Relaxed structures: MgPbF6

Hydrostatic pressure was applied to MgPbF6. The atoms and the lattice relaxed at each pressure.

MgPbF6 (P4/mmm), unstable to distortion according to a learned potential, relaxed in r2SCAN (VASP):
{"group": "P4/mmm", "cell": {"a": 4.172, "c": 8.126}, "sites": [["F", "2e", 0, 0.5, 0.5], ["F", "2f", 0, 0.5, 0], ["F", "2g", 0, 0, 0.2506], ["Mg", "1a", 0, 0, 0], ["Pb", "1b", 0, 0, 0.5]]}

MgPbF6 (P4/mmm), unstable to distortion according to a learned potential, relaxed in PBEsol (GPAW):
{"group": "P4/mmm", "cell": {"a": 4.176, "c": 8.198}, "sites": [["F", "2e", 0, 0.5, 0.5], ["F", "2f", 0, 0.5, 0], ["F", "2g", 0, 0, 0.2524], ["Mg", "1a", 0, 0, 0], ["Pb", "1b", 0, 0, 0.5]]}

MgPbF6 (P4/mmm), at 1.5 GPa, relaxed in r2SCAN (VASP):
{"group": "P4/mmm", "cell": {"a": 4.145, "c": 8.05}, "sites": [["F", "2e", 0, 0.5, 0.5], ["F", "2f", 0, 0.5, 0], ["F", "2g", 0, 0, 0.2494], ["Mg", "1a", 0, 0, 0], ["Pb", "1b", 0, 0, 0.5]]}

MgPbF6 (P4/mmm), at 1.5 GPa, relaxed in PBEsol (GPAW):
{"group": "P4/mmm", "cell": {"a": 4.149, "c": 8.111}, "sites": [["F", "2e", 0, 0.5, 0.5], ["F", "2f", 0, 0.5, 0], ["F", "2g", 0, 0, 0.2509], ["Mg", "1a", 0, 0, 0], ["Pb", "1b", 0, 0, 0.5]]}

MgPbF6 (P4/mmm), at 3 GPa, relaxed in r2SCAN (VASP):
{"group": "P4/mmm", "cell": {"a": 4.121, "c": 7.984}, "sites": [["F", "2e", 0, 0.5, 0.5], ["F", "2f", 0, 0.5, 0], ["F", "2g", 0, 0, 0.2484], ["Mg", "1a", 0, 0, 0], ["Pb", "1b", 0, 0, 0.5]]}

MgPbF6 (P4/mmm), at 3 GPa, relaxed in PBEsol (GPAW):
{"group": "P4/mmm", "cell": {"a": 4.123, "c": 8.039}, "sites": [["F", "2e", 0, 0.5, 0.5], ["F", "2f", 0, 0.5, 0], ["F", "2g", 0, 0, 0.2497], ["Mg", "1a", 0, 0, 0], ["Pb", "1b", 0, 0, 0.5]]}

MgPbF6 (P4/mmm), at 4.5 GPa, relaxed in r2SCAN (VASP):
{"group": "P4/mmm", "cell": {"a": 4.099, "c": 7.926}, "sites": [["F", "2e", 0, 0.5, 0.5], ["F", "2f", 0, 0.5, 0], ["F", "2g", 0, 0, 0.2476], ["Mg", "1a", 0, 0, 0], ["Pb", "1b", 0, 0, 0.5]]}

MgPbF6 (P4/mmm), at 4.5 GPa, relaxed in PBEsol (GPAW):
{"group": "P4/mmm", "cell": {"a": 4.1, "c": 7.976}, "sites": [["F", "2e", 0, 0.5, 0.5], ["F", "2f", 0, 0.5, 0], ["F", "2g", 0, 0, 0.2488], ["Mg", "1a", 0, 0, 0], ["Pb", "1b", 0, 0, 0.5]]}

MgPbF6 (P4/mmm), at 6 GPa, relaxed in r2SCAN (VASP):
{"group": "P4/mmm", "cell": {"a": 4.078, "c": 7.874}, "sites": [["F", "2e", 0, 0.5, 0.5], ["F", "2f", 0, 0.5, 0], ["F", "2g", 0, 0, 0.2469], ["Mg", "1a", 0, 0, 0], ["Pb", "1b", 0, 0, 0.5]]}

MgPbF6 (P4/mmm), at 6 GPa, relaxed in PBEsol (GPAW):
{"group": "P4/mmm", "cell": {"a": 4.078, "c": 7.922}, "sites": [["F", "2e", 0, 0.5, 0.5], ["F", "2f", 0, 0.5, 0], ["F", "2g", 0, 0, 0.2481], ["Mg", "1a", 0, 0, 0], ["Pb", "1b", 0, 0, 0.5]]}
